Relaxed structures: TiGeSb

Films of TiGeSb with (100) faces were cut to different thicknesses. Each has the bulk's composition, and bare surfaces. The in-plane lattice was held at the bulk's, and all atoms relaxed.

The (100) surface of TiGeSb (P4/nmm), 3.7 Å film, relaxed in PBEsol (GPAW):
6
Lattice="3.6732 0 0 0 8.1387 0 0 0 14.8376" pbc="T T F"
Sb 0 3.393 6.377
Ge 1.837 8.019 6.509
Ti 0 6.15 6.912
Ti 1.837 1.989 7.926
Ge 0 0.12 8.329
Sb 1.837 4.745 8.461

The (100) surface of TiGeSb (P4/nmm), 5.5 Å film, relaxed in PBEsol (GPAW):
9
Lattice="3.6732 0 0 0 8.1387 0 0 0 16.6752" pbc="T T F"
Sb 0 3.241 6.481
Ge 1.837 8.011 6.454
Ti 0 6.138 6.586
Ge 0 0.005 8.338
Ti 1.837 2.007 8.338
Sb 1.837 5.012 8.338
Ti 0 6.138 10.089
Sb 0 3.241 10.194
Ge 1.837 8.011 10.221

The (100) surface of TiGeSb (P4/nmm), 7.4 Å film, relaxed in PBEsol (GPAW):
12
Lattice="3.6732 0 0 0 8.1387 0 0 0 18.5129" pbc="T T F"
Sb 0 3.341 6.459
Ge 1.837 8.125 6.479
Ti 0 6.191 6.624
Ge 0 0.023 8.288
Ti 1.837 2.041 8.264
Sb 1.837 5.009 8.302
Sb 0 3.129 10.211
Ti 0 6.098 10.248
Ge 1.837 8.116 10.225
Ti 1.837 1.948 11.889
Ge 0 0.014 12.034
Sb 1.837 4.797 12.053

The (100) surface of TiGeSb (P4/nmm), 9.2 Å film, relaxed in PBEsol (GPAW):
15
Lattice="3.6732 0 0 0 8.1387 0 0 0 20.3505" pbc="T T F"
Ge 1.837 8.066 6.45
Sb 0 3.289 6.472
Ti 0 6.15 6.614
Ge 0 0.001 8.286
Ti 1.837 2 8.304
Sb 1.837 4.974 8.303
Sb 0 3.067 10.175
Ti 0 6.089 10.175
Ge 1.837 8.103 10.175
Ti 1.837 2 12.046
Sb 1.837 4.974 12.048
Ge 0 0.001 12.064
Ti 0 6.15 13.736
Sb 0 3.289 13.879
Ge 1.837 8.066 13.901
